Relaxed structures: Mg3ZnO4

In Mg3ZnO4, every Mg atom was replaced by Ca, Cu, Cd or Sn. Each began in the structure of Mg3ZnO4, and the atoms and the lattice relaxed within its symmetry.

Cd3ZnO4 (Pmm2), unstable to distortion according to a learned potential, relaxed in PBEsol (VASP):
{"group": "Pmm2", "cell": {"a": 3.716, "b": 4.699, "c": 6.587}, "sites": [["Cd", "1a", 0, 0, 0.6618], ["Cd", "1b", 0, 0.5, 0.3304], ["Cd", "1d", 0.5, 0.5, 0.8422], ["O", "1a", 0, 0, 0.3096], ["O", "1b", 0, 0.5, 0.663], ["O", "1c", 0.5, 0, 0.8594], ["O", "1d", 0.5, 0.5, 0.1681], ["Zn", "1c", 0.5, 0, 0.1654]]}
